Relaxed structures: Sn7Si

Biaxial strain was applied to Sn7Si in the (0001) plane. Positive strain is tensile. The atoms and the rest of the lattice relaxed, so that the only stress is the imposed one.

Sn7Si (P3m1), relaxed in AM05 (ABINIT):
{"group": "P3m1", "cell": {"a": 4.534, "c": 14.872}, "sites": [["Si", "1b", "1/3", "2/3", 0.8449], ["Sn", "1a", 0, 0, 0.0853], ["Sn", "1a", 0, 0, 0.411], ["Sn", "1a", 0, 0, 0.6005], ["Sn", "1a", 0, 0, 0.8944], ["Sn", "1b", "1/3", "2/3", 0.6683], ["Sn", "1c", "2/3", "1/3", 0.1524], ["Sn", "1c", "2/3", "1/3", 0.3432]]}

Sn7Si (P3m1), relaxed in SCAN (VASP):
{"group": "P3m1", "cell": {"a": 4.533, "c": 14.894}, "sites": [["Si", "1b", "1/3", "2/3", 0.8448], ["Sn", "1a", 0, 0, 0.0853], ["Sn", "1a", 0, 0, 0.411], ["Sn", "1a", 0, 0, 0.6001], ["Sn", "1a", 0, 0, 0.895], ["Sn", "1b", "1/3", "2/3", 0.6679], ["Sn", "1c", "2/3", "1/3", 0.1527], ["Sn", "1c", "2/3", "1/3", 0.3432]]}

Sn7Si (P3m1), relaxed in LDA (CP2K):
{"group": "P3m1", "cell": {"a": 4.442, "c": 14.557}, "sites": [["Si", "1b", "1/3", "2/3", 0.8447], ["Sn", "1a", 0, 0, 0.0859], ["Sn", "1a", 0, 0, 0.4105], ["Sn", "1a", 0, 0, 0.5999], ["Sn", "1a", 0, 0, 0.8956], ["Sn", "1b", "1/3", "2/3", 0.667], ["Sn", "1c", "2/3", "1/3", 0.1527], ["Sn", "1c", "2/3", "1/3", 0.3436]]}

Sn7Si (P3m1), -1.5% biaxial strain in the (0001) plane, relaxed in r2SCAN (VASP):
{"group": "P3m1", "cell": {"a": 4.472, "c": 15.003}, "sites": [["Si", "1b", "1/3", "2/3", 0.8441], ["Sn", "1a", 0, 0, 0.0843], ["Sn", "1a", 0, 0, 0.4118], ["Sn", "1a", 0, 0, 0.5995], ["Sn", "1a", 0, 0, 0.8952], ["Sn", "1b", "1/3", "2/3", 0.6692], ["Sn", "1c", "2/3", "1/3", 0.1535], ["Sn", "1c", "2/3", "1/3", 0.3425]]}

Sn7Si (P3m1), -1.5% biaxial strain in the (0001) plane, relaxed in PBEsol (VASP):
{"group": "P3m1", "cell": {"a": 4.454, "c": 14.957}, "sites": [["Si", "1b", "1/3", "2/3", 0.8447], ["Sn", "1a", 0, 0, 0.0837], ["Sn", "1a", 0, 0, 0.4122], ["Sn", "1a", 0, 0, 0.5995], ["Sn", "1a", 0, 0, 0.8948], ["Sn", "1b", "1/3", "2/3", 0.6697], ["Sn", "1c", "2/3", "1/3", 0.1533], ["Sn", "1c", "2/3", "1/3", 0.342]]}

Sn7Si (P3m1), -1.5% biaxial strain in the (0001) plane, relaxed in SCAN (VASP):
{"group": "P3m1", "cell": {"a": 4.465, "c": 14.996}, "sites": [["Si", "1b", "1/3", "2/3", 0.8444], ["Sn", "1a", 0, 0, 0.0841], ["Sn", "1a", 0, 0, 0.412], ["Sn", "1a", 0, 0, 0.5993], ["Sn", "1a", 0, 0, 0.8953], ["Sn", "1b", "1/3", "2/3", 0.6691], ["Sn", "1c", "2/3", "1/3", 0.1535], ["Sn", "1c", "2/3", "1/3", 0.3423]]}

Sn7Si (P3m1), -1.5% biaxial strain in the (0001) plane, relaxed in LDA (CP2K):
{"group": "P3m1", "cell": {"a": 4.375, "c": 14.648}, "sites": [["Si", "1b", "1/3", "2/3", 0.8442], ["Sn", "1a", 0, 0, 0.0849], ["Sn", "1a", 0, 0, 0.4113], ["Sn", "1a", 0, 0, 0.5992], ["Sn", "1a", 0, 0, 0.896], ["Sn", "1b", "1/3", "2/3", 0.6681], ["Sn", "1c", "2/3", "1/3", 0.1535], ["Sn", "1c", "2/3", "1/3", 0.3427]]}

Sn7Si (P3m1), -0.75% biaxial strain in the (0001) plane, relaxed in r2SCAN (VASP):
{"group": "P3m1", "cell": {"a": 4.507, "c": 14.952}, "sites": [["Si", "1b", "1/3", "2/3", 0.8443], ["Sn", "1a", 0, 0, 0.0848], ["Sn", "1a", 0, 0, 0.4113], ["Sn", "1a", 0, 0, 0.5998], ["Sn", "1a", 0, 0, 0.895], ["Sn", "1b", "1/3", "2/3", 0.6686], ["Sn", "1c", "2/3", "1/3", 0.1531], ["Sn", "1c", "2/3", "1/3", 0.343]]}

Sn7Si (P3m1), -0.75% biaxial strain in the (0001) plane, relaxed in PBEsol (VASP):
{"group": "P3m1", "cell": {"a": 4.488, "c": 14.891}, "sites": [["Si", "1b", "1/3", "2/3", 0.8449], ["Sn", "1a", 0, 0, 0.0845], ["Sn", "1a", 0, 0, 0.4115], ["Sn", "1a", 0, 0, 0.6], ["Sn", "1a", 0, 0, 0.8947], ["Sn", "1b", "1/3", "2/3", 0.6689], ["Sn", "1c", "2/3", "1/3", 0.1529], ["Sn", "1c", "2/3", "1/3", 0.3427]]}

Sn7Si (P3m1), -0.75% biaxial strain in the (0001) plane, relaxed in SCAN (VASP):
{"group": "P3m1", "cell": {"a": 4.499, "c": 14.944}, "sites": [["Si", "1b", "1/3", "2/3", 0.8446], ["Sn", "1a", 0, 0, 0.0847], ["Sn", "1a", 0, 0, 0.4115], ["Sn", "1a", 0, 0, 0.5997], ["Sn", "1a", 0, 0, 0.8951], ["Sn", "1b", "1/3", "2/3", 0.6684], ["Sn", "1c", "2/3", "1/3", 0.1531], ["Sn", "1c", "2/3", "1/3", 0.3428]]}

Sn7Si (P3m1), -0.75% biaxial strain in the (0001) plane, relaxed in LDA (CP2K):
{"group": "P3m1", "cell": {"a": 4.408, "c": 14.601}, "sites": [["Si", "1b", "1/3", "2/3", 0.8445], ["Sn", "1a", 0, 0, 0.0854], ["Sn", "1a", 0, 0, 0.4109], ["Sn", "1a", 0, 0, 0.5996], ["Sn", "1a", 0, 0, 0.8958], ["Sn", "1b", "1/3", "2/3", 0.6675], ["Sn", "1c", "2/3", "1/3", 0.1531], ["Sn", "1c", "2/3", "1/3", 0.3432]]}

Sn7Si (P3m1), +0.75% biaxial strain in the (0001) plane, relaxed in r2SCAN (VASP):
{"group": "P3m1", "cell": {"a": 4.575, "c": 14.858}, "sites": [["Si", "1b", "1/3", "2/3", 0.8446], ["Sn", "1a", 0, 0, 0.086], ["Sn", "1a", 0, 0, 0.4104], ["Sn", "1a", 0, 0, 0.6006], ["Sn", "1a", 0, 0, 0.8947], ["Sn", "1b", "1/3", "2/3", 0.6674], ["Sn", "1c", "2/3", "1/3", 0.1523], ["Sn", "1c", "2/3", "1/3", 0.344]]}

Sn7Si (P3m1), +0.75% biaxial strain in the (0001) plane, relaxed in PBEsol (VASP):
{"group": "P3m1", "cell": {"a": 4.556, "c": 14.767}, "sites": [["Si", "1b", "1/3", "2/3", 0.8453], ["Sn", "1a", 0, 0, 0.0859], ["Sn", "1a", 0, 0, 0.4103], ["Sn", "1a", 0, 0, 0.601], ["Sn", "1a", 0, 0, 0.8942], ["Sn", "1b", "1/3", "2/3", 0.6673], ["Sn", "1c", "2/3", "1/3", 0.152], ["Sn", "1c", "2/3", "1/3", 0.3441]]}

Sn7Si (P3m1), +0.75% biaxial strain in the (0001) plane, relaxed in SCAN (VASP):
{"group": "P3m1", "cell": {"a": 4.567, "c": 14.835}, "sites": [["Si", "1b", "1/3", "2/3", 0.845], ["Sn", "1a", 0, 0, 0.086], ["Sn", "1a", 0, 0, 0.4104], ["Sn", "1a", 0, 0, 0.6005], ["Sn", "1a", 0, 0, 0.8948], ["Sn", "1b", "1/3", "2/3", 0.6671], ["Sn", "1c", "2/3", "1/3", 0.1522], ["Sn", "1c", "2/3", "1/3", 0.3439]]}

Sn7Si (P3m1), +0.75% biaxial strain in the (0001) plane, relaxed in LDA (CP2K):
{"group": "P3m1", "cell": {"a": 4.475, "c": 14.513}, "sites": [["Si", "1b", "1/3", "2/3", 0.8449], ["Sn", "1a", 0, 0, 0.0864], ["Sn", "1a", 0, 0, 0.41], ["Sn", "1a", 0, 0, 0.6003], ["Sn", "1a", 0, 0, 0.8954], ["Sn", "1b", "1/3", "2/3", 0.6665], ["Sn", "1c", "2/3", "1/3", 0.1524], ["Sn", "1c", "2/3", "1/3", 0.3441]]}

Sn7Si (P3m1), +1.5% biaxial strain in the (0001) plane, relaxed in r2SCAN (VASP):
{"group": "P3m1", "cell": {"a": 4.609, "c": 14.812}, "sites": [["Si", "1b", "1/3", "2/3", 0.8449], ["Sn", "1a", 0, 0, 0.0866], ["Sn", "1a", 0, 0, 0.41], ["Sn", "1a", 0, 0, 0.6011], ["Sn", "1a", 0, 0, 0.8944], ["Sn", "1b", "1/3", "2/3", 0.6667], ["Sn", "1c", "2/3", "1/3", 0.1518], ["Sn", "1c", "2/3", "1/3", 0.3445]]}

Sn7Si (P3m1), +1.5% biaxial strain in the (0001) plane, relaxed in PBEsol (VASP):
{"group": "P3m1", "cell": {"a": 4.59, "c": 14.717}, "sites": [["Si", "1b", "1/3", "2/3", 0.8454], ["Sn", "1a", 0, 0, 0.0865], ["Sn", "1a", 0, 0, 0.4099], ["Sn", "1a", 0, 0, 0.6013], ["Sn", "1a", 0, 0, 0.894], ["Sn", "1b", "1/3", "2/3", 0.6666], ["Sn", "1c", "2/3", "1/3", 0.1516], ["Sn", "1c", "2/3", "1/3", 0.3446]]}

Sn7Si (P3m1), +1.5% biaxial strain in the (0001) plane, relaxed in AM05 (ABINIT):
{"group": "P3m1", "cell": {"a": 4.602, "c": 14.759}, "sites": [["Si", "1b", "1/3", "2/3", 0.8452], ["Sn", "1a", 0, 0, 0.0866], ["Sn", "1a", 0, 0, 0.4099], ["Sn", "1a", 0, 0, 0.6014], ["Sn", "1a", 0, 0, 0.894], ["Sn", "1b", "1/3", "2/3", 0.6667], ["Sn", "1c", "2/3", "1/3", 0.1516], ["Sn", "1c", "2/3", "1/3", 0.3446]]}

Sn7Si (P3m1), +1.5% biaxial strain in the (0001) plane, relaxed in SCAN (VASP):
{"group": "P3m1", "cell": {"a": 4.601, "c": 14.781}, "sites": [["Si", "1b", "1/3", "2/3", 0.8452], ["Sn", "1a", 0, 0, 0.0867], ["Sn", "1a", 0, 0, 0.4099], ["Sn", "1a", 0, 0, 0.6009], ["Sn", "1a", 0, 0, 0.8946], ["Sn", "1b", "1/3", "2/3", 0.6663], ["Sn", "1c", "2/3", "1/3", 0.1518], ["Sn", "1c", "2/3", "1/3", 0.3445]]}

Sn7Si (P3m1), +1.5% biaxial strain in the (0001) plane, relaxed in LDA (CP2K):
{"group": "P3m1", "cell": {"a": 4.508, "c": 14.47}, "sites": [["Si", "1b", "1/3", "2/3", 0.8451], ["Sn", "1a", 0, 0, 0.087], ["Sn", "1a", 0, 0, 0.4096], ["Sn", "1a", 0, 0, 0.6007], ["Sn", "1a", 0, 0, 0.8952], ["Sn", "1b", "1/3", "2/3", 0.6658], ["Sn", "1c", "2/3", "1/3", 0.1519], ["Sn", "1c", "2/3", "1/3", 0.3446]]}

Sn7Si (P3m1), +1.5% biaxial strain in the (0001) plane, other dimensions held, relaxed in r2SCAN (VASP):
{"group": "P3m1", "cell": {"a": 4.609, "c": 14.904}, "sites": [["Si", "1b", "1/3", "2/3", 0.8446], ["Sn", "1a", 0, 0, 0.0864], ["Sn", "1a", 0, 0, 0.4102], ["Sn", "1a", 0, 0, 0.6009], ["Sn", "1a", 0, 0, 0.8946], ["Sn", "1b", "1/3", "2/3", 0.667], ["Sn", "1c", "2/3", "1/3", 0.1521], ["Sn", "1c", "2/3", "1/3", 0.3443]]}

Sn7Si (P3m1), +1.5% biaxial strain in the (0001) plane, other dimensions held, relaxed in PBEsol (VASP):
{"group": "P3m1", "cell": {"a": 4.59, "c": 14.837}, "sites": [["Si", "1b", "1/3", "2/3", 0.845], ["Sn", "1a", 0, 0, 0.0862], ["Sn", "1a", 0, 0, 0.4102], ["Sn", "1a", 0, 0, 0.6011], ["Sn", "1a", 0, 0, 0.8943], ["Sn", "1b", "1/3", "2/3", 0.6669], ["Sn", "1c", "2/3", "1/3", 0.1519], ["Sn", "1c", "2/3", "1/3", 0.3444]]}

Sn7Si (P3m1), +1.5% biaxial strain in the (0001) plane, other dimensions held, relaxed in SCAN (VASP):
{"group": "P3m1", "cell": {"a": 4.601, "c": 14.894}, "sites": [["Si", "1b", "1/3", "2/3", 0.8449], ["Sn", "1a", 0, 0, 0.0864], ["Sn", "1a", 0, 0, 0.4102], ["Sn", "1a", 0, 0, 0.6006], ["Sn", "1a", 0, 0, 0.8948], ["Sn", "1b", "1/3", "2/3", 0.6667], ["Sn", "1c", "2/3", "1/3", 0.1521], ["Sn", "1c", "2/3", "1/3", 0.3442]]}

Sn7Si (P3m1), +1.5% biaxial strain in the (0001) plane, other dimensions held, relaxed in LDA (CP2K):
{"group": "P3m1", "cell": {"a": 4.508, "c": 14.556}, "sites": [["Si", "1b", "1/3", "2/3", 0.8448], ["Sn", "1a", 0, 0, 0.0868], ["Sn", "1a", 0, 0, 0.4099], ["Sn", "1a", 0, 0, 0.6005], ["Sn", "1a", 0, 0, 0.8954], ["Sn", "1b", "1/3", "2/3", 0.6661], ["Sn", "1c", "2/3", "1/3", 0.1522], ["Sn", "1c", "2/3", "1/3", 0.3444]]}
